Trigonal Mn2FePdNi2 from first principles

Mn2FePdNi2 was built from Mn2FePtNi2 (Cm; itself made from NiMn by substitution) by replacing Pt by Pd.

How was it computed?
The geometry is from r2SCAN (VASP, 500 eV cutoff) under symmetry constraints. Values from PBEsol (VASP) and the machine-learned potential PET-OMat-S follow a separate relaxation.

Computing times, on virtual CPUs of a shared Intel Xeon server
Method | k-points | One run
r2SCAN (VASP) | 10×10×7 | not given
r2SCAN (GPAW) | 10×10×7 | 14 min on 8 CPUs
PBEsol (VASP) | 10×10×7 | not given
SCAN (VASP) | 10×10×7 | not given
PET-OMat-S | n/a | under 1 s on 1 CPU
PBEsol+DMFT (w2dynamics) | 14×14×10 | not given
One run is the wall time to compute the 6-atom cell from scratch, at fixed geometry with those k-points, plus any analysis of its bands, orbitals and charges, which differs between methods. DMFT's k-points and times are for primitive cells, which can have fewer atoms, and one run covers its bands and all the iterations of its loop.

r2SCAN tends to overstate a metal's moments. The formation energy's elemental references include antiferromagnetic fcc Mn. Bulk Mn2FePdNi2 was computed with parallel spins. At its relaxed geometry under PBEsol, the lower of two antiparallel starts ends within 15 meV per magnetic atom, so the true order is left open.

Where are the atoms?
The crystal is trigonal (P3m1). Its primitive cell in JSON:
{"lattice_angstrom": [[3.5908, -2.0732, 0.0227], [3.5908, 2.0732, 0.0227], [-0.0327, 0.0, 5.1676]], "species": ["Mn", "Mn", "Fe", "Ni", "Ni", "Pd"], "fractional": [[0.0, 0.0, 0.995], [0.6667, 0.6667, 0.6687], [0.6667, 0.6667, 0.1756], [0.0, 0.0, 0.5198], [0.3333, 0.3333, 0.8205], [0.3333, 0.3333, 0.3204]]}

What does the calculation predict?
Property | Method and value
Formation energy (eV/atom) | r2SCAN gives −0.103, PBEsol gives 0.106, PET-OMat-S gives 0.032
Spin moment per atom (μB) | r2SCAN gives 2.06, PBEsol gives 1.82
Volume per atom (Å³) | r2SCAN gives 12.82, PBEsol gives 12.15, PET-OMat-S gives 12.65
Bulk modulus (GPa) | PET-OMat-S gives 125

It has no band gap in r2SCAN, and the states at the Fermi level are mainly Ni d and Fe d. Dynamical mean-field theory (PBEsol+DMFT in w2dynamics; U = 6.6 eV and J = 0.82 eV on Fe d; U = 6 eV and J = 0.76 eV on Mn d; U = 8.5 eV and J = 0.93 eV on Ni d; U = 5.1 eV and J = 0.7 eV on Pd d) describes the paramagnet at 600 K. Such results depend on U and J. The paramagnet is a bad metal, in which d electrons of Mn and Fe scatter too strongly to form quasiparticles, so it has no mass enhancement. It has unscreened d moments of up to 3.6 μB.

What is known of its stability?
At 0 K, PET-OMat-S finds a vibration that is very soft or unstable.